Relaxed structures: Mg2ZnS2Se

In Mg2ZnS2Se, a fraction x of the Zn atoms was replaced by Be. Every composition used one cell of 12 atoms with 2 of these sites, and the atoms and the lattice relaxed.

Mg2ZnS2Se (I4mm), relaxed in PBEsol (VASP):
{"group": "I4mm", "cell": {"a": 3.705, "c": 15.582}, "sites": [["Mg", "2a", 0, 0, 0.6726], ["Mg", "2a", 0, 0, 0.9982], ["S", "2a", 0, 0, 0.1704], ["S", "2a", 0, 0, 0.8333], ["Se", "2a", 0, 0, 0.4974], ["Zn", "2a", 0, 0, 0.3281]]}

Mg2BeS2Se (I4mm), relaxed in PBEsol (VASP):
{"group": "I4mm", "cell": {"a": 3.663, "c": 15.003}, "sites": [["Be", "2a", 0, 0, 0.325], ["Mg", "2a", 0, 0, 0.672], ["Mg", "2a", 0, 0, 0.9994], ["S", "2a", 0, 0, 0.1787], ["S", "2a", 0, 0, 0.8336], ["Se", "2a", 0, 0, 0.4913]]}
